Crystal record: ZrCu3NiGa (R3m)

This crystal was built from ZrNi4Ga (F-43m) by replacing 75% of the Ni by Cu in an ordered pattern.

How was it computed?
The geometry is from r2SCAN (500 eV cutoff) under symmetry constraints. Values from the hybrid HSE06, PBEsol and the machine-learned potential PET-OMat-S follow a separate relaxation.

Computing times, on virtual CPUs of a shared AMD EPYC server
Method | k-points | One run
r2SCAN | 10×10×10 | 91 s on 1 CPU
PBEsol | 10×10×10 | 56 s on 1 CPU
r2SCAN+rVV10 | 10×10×10 | 54 s on 1 CPU
HSE06 | 8×8×8 | 64 s on 6 CPUs
PET-OMat-S | n/a | under 1 s on 1 CPU
One run is the wall time to compute the 6-atom cell from scratch, at fixed geometry with those k-points, plus any analysis of its bands, orbitals and charges, which differs between methods.

The properties listed below are for a state with no moment on Ni. HSE06 tends to make a metal's bands too wide and its moments too large, so a GGA is often nearer to measurement. The density of states is a broadened average over interpolated bands, and can be 20% or more from the value at the Fermi level itself.

Where are the atoms?
data_ZrCu3NiGa
_symmetry_space_group_name_H-M 'R3m'
_symmetry_Int_Tables_number 160
_cell_length_a 4.811
_cell_length_b 4.811
_cell_length_c 12.053
_cell_angle_alpha 90
_cell_angle_beta 90
_cell_angle_gamma 120
loop_
_atom_site_label
_atom_site_fract_x
_atom_site_fract_y
_atom_site_fract_z
Cu1 0.1669 0.3339 0.2074
Ni1 0 0 0.3743
Ga1 0 0 0.7519
Zr1 0 0 0.0016

What is known of its stability?
At 0 K, r2SCAN finds no imaginary vibration at the zone centre.

What does the calculation predict?
Property | Method and value
Formation energy (eV/atom) | r2SCAN gives −0.263, HSE06 gives −0.252, PBEsol gives −0.279, PET-OMat-S gives −0.242
Volume per atom (Å³) | r2SCAN gives 13.42, HSE06 gives 13.64, PBEsol gives 13.23, PET-OMat-S gives 13.77
Bulk modulus (GPa) | PBEsol gives 162, PET-OMat-S gives 136
Density of states within 0.4 eV of E_F (states/eV per atom) | r2SCAN gives 0.35, HSE06 gives 0.23, PBEsol gives 0.37
Shear modulus (GPa) | PBEsol gives 59, PET-OMat-S gives 45
Debye temperature from elasticity (K) | PBEsol gives 370, PET-OMat-S gives 327

It has no band gap in r2SCAN. It has none in HSE06 either.